Relaxed structures: LaAgPb

Films of LaAgPb with (11-20) faces were cut to different thicknesses. Each has the bulk's composition, and bare surfaces. The in-plane lattice was held at the bulk's, and all atoms relaxed.

The (11-20) surface of LaAgPb (P63mc), 4.9 Å film, relaxed in r2SCAN:
12
Lattice="7.9535 0 0 0 8.4958 0 0 0 15.4319" pbc="T T F"
Pb 1.84 1.583 6.338
Pb 5.817 6.913 6.338
Ag 6.262 1.385 6.46
Ag 2.286 7.111 6.46
La 0.012 4.249 6.899
La 3.989 4.247 6.899
La 0.012 0.001 8.533
La 3.989 -0.001 8.533
Ag 2.286 2.863 8.972
Ag 6.262 5.633 8.972
Pb 5.817 2.665 9.094
Pb 1.84 5.831 9.094

The (11-20) surface of LaAgPb (P63mc), 4.9 Å film, relaxed in PBEsol:
12
Lattice="7.7511 0 0 0 8.4236 0 0 0 15.4319" pbc="T T F"
Pb 1.729 1.522 6.338
Pb 5.605 6.902 6.338
Ag 6.181 1.377 6.52
Ag 2.305 7.047 6.52
La 3.874 4.2 6.823
La 7.75 4.223 6.823
La 7.75 0.012 8.609
La 3.874 8.412 8.609
Ag 2.305 2.835 8.912
Ag 6.181 5.588 8.912
Pb 5.605 2.69 9.094
Pb 1.729 5.734 9.094

The (11-20) surface of LaAgPb (P63mc), 7.3 Å film, relaxed in r2SCAN:
18
Lattice="7.9535 0 0 0 8.4958 0 0 0 17.8638" pbc="T T F"
Pb 1.63 1.585 6.231
Pb 5.606 6.911 6.231
Ag 6.655 1.108 6.531
Ag 2.679 7.388 6.531
La 3.882 4.145 6.688
La 7.859 4.35 6.688
La 4.114 0.056 8.932
Ag 1.931 2.709 8.932
Pb 5.895 2.828 8.932
Pb 1.918 5.668 8.932
Ag 5.907 5.787 8.932
La 0.138 8.439 8.932
La 3.882 4.145 11.176
La 7.859 4.35 11.176
Ag 6.655 1.108 11.333
Ag 2.679 7.388 11.333
Pb 1.63 1.585 11.632
Pb 5.606 6.911 11.632

The (11-20) surface of LaAgPb (P63mc), 7.3 Å film, relaxed in PBEsol:
18
Lattice="7.7511 0 0 0 8.4236 0 0 0 17.8638" pbc="T T F"
Pb 1.583 1.521 6.268
Pb 5.459 6.903 6.268
Ag 6.427 1.188 6.578
Ag 2.551 7.235 6.578
La 3.875 4.013 6.661
La -0.001 4.411 6.661
La 3.945 0.217 8.932
Ag 1.649 2.684 8.932
Pb 5.989 2.857 8.932
Pb 2.113 5.566 8.932
Ag 5.524 5.74 8.932
La 0.069 8.206 8.932
La 3.875 4.013 11.203
La -0.001 4.411 11.203
Ag 6.427 1.188 11.286
Ag 2.551 7.235 11.286
Pb 1.583 1.521 11.596
Pb 5.459 6.903 11.596

The (11-20) surface of LaAgPb (P63mc), 9.7 Å film, relaxed in r2SCAN:
24
Lattice="7.9535 0 0 0 8.4958 0 0 0 20.2957" pbc="T T F"
Pb 1.677 1.576 6.3
Pb 5.654 6.92 6.3
Ag 6.63 1.144 6.517
Ag 2.653 7.352 6.517
La 3.867 4.219 6.666
La 7.844 4.277 6.666
La 4.035 0.003 8.881
Pb 5.741 2.826 8.857
Pb 1.764 5.669 8.857
La 0.058 8.493 8.881
Ag 2.233 2.769 8.954
Ag 6.21 5.727 8.954
Ag 6.21 1.479 11.341
Ag 2.233 7.017 11.341
Pb 1.764 1.421 11.438
La 0.058 4.245 11.414
La 4.035 4.251 11.414
Pb 5.741 7.074 11.438
La 7.844 0.029 13.63
La 3.867 8.467 13.63
Ag 2.653 3.104 13.778
Ag 6.63 5.392 13.778
Pb 5.654 2.672 13.996
Pb 1.677 5.823 13.996

The (11-20) surface of LaAgPb (P63mc), 9.7 Å film, relaxed in PBEsol:
24
Lattice="7.7511 0 0 0 8.4236 0 0 0 20.2957" pbc="T T F"
Pb 1.644 1.532 6.337
Pb 5.519 6.892 6.337
Ag 6.409 1.2 6.578
La 3.785 4.176 6.649
La 7.661 4.247 6.649
Ag 2.533 7.224 6.578
La 3.911 0.005 8.89
Pb 5.583 2.817 8.895
Pb 1.708 5.607 8.895
La 0.036 8.419 8.89
Ag 2.236 2.757 8.952
Ag 6.111 5.667 8.952
Ag 6.111 1.455 11.344
Ag 2.236 6.969 11.344
Pb 1.708 1.395 11.401
La 0.036 4.207 11.406
La 3.911 4.217 11.406
Pb 5.583 7.029 11.401
La 7.661 0.036 13.646
La 3.785 8.388 13.646
Ag 2.533 3.012 13.717
Ag 6.409 5.412 13.717
Pb 5.519 2.68 13.958
Pb 1.644 5.744 13.958
